Crystal record: Nb3Ru5Co4 (Pmmm)

The starting structure is that of NbRu3 (Pm-3m), with 4/9 of the Ru replaced by Co in one ordered arrangement.

How was it computed?
r2SCAN: meta-GGA DFT (our DFT code), gave the structure
HSE06: hybrid DFT (our DFT code), relaxed for itself
PBEsol: plane-wave DFT (our DFT code), relaxed for itself

Computing times, on virtual CPUs of a shared AMD EPYC server
Method | k-points | One run
r2SCAN (our DFT code) | 9×9×3 | 86 s on 1 CPU
PBEsol (our DFT code) | 9×9×3 | 53 s on 1 CPU
MS1 (VASP) | 9×9×3 | not given
r2SCAN+rVV10 (our DFT code) | 9×9×3 | 66 s on 1 CPU
HSE06 (our DFT code) | 9×9×3 | 54 s on 8 CPUs
One run is the wall time to compute the 12-atom cell from scratch, at fixed geometry with those k-points, plus any analysis of its bands, orbitals and charges, which differs between methods.

The properties listed below are for a state with no moment on Co. HSE06 tends to make a metal's bands too wide and its moments too large, so a GGA is often nearer to measurement. The density of states is a broadened average over interpolated bands, and can be 20% or more from the value at the Fermi level itself.

Where are the atoms?
data_Nb3Ru5Co4
_symmetry_space_group_name_H-M 'Pmmm'
_symmetry_Int_Tables_number 47
_cell_length_a 3.757
_cell_length_b 3.778
_cell_length_c 11.253
_cell_angle_alpha 90
_cell_angle_beta 90
_cell_angle_gamma 90
loop_
_atom_site_label
_atom_site_fract_x
_atom_site_fract_y
_atom_site_fract_z
Co1 0.5 0.5 0
Co2 0.5 0.5 0.3396
Co3 0.5 0 0.5
Nb1 0 0 0
Nb2 0 0 0.3389
Ru1 0 0.5 0.1695
Ru2 0.5 0 0.1696
Ru3 0 0.5 0.5

What is known of its stability?
At 0 K, PBEsol finds no imaginary vibration at the zone centre, though the machine-learned potential MACE-MPA-0 finds a vibration that is very soft or unstable.

What does the calculation predict?
Formation energy (eV/atom): r2SCAN gives −0.076, HSE06 gives 0.044, PBEsol gives −0.155
Volume per atom (Å³): r2SCAN gives 13.31, HSE06 gives 13.09, PBEsol gives 13.12
Bulk modulus (GPa): r2SCAN gives 272, PBEsol gives 279
Density of states within 0.4 eV of E_F (states/eV per atom): r2SCAN gives 0.98, HSE06 gives 0.65, PBEsol gives 1.06

It has no band gap in r2SCAN, and the states at the Fermi level are mainly Ru d and Co d. It has none in HSE06 either.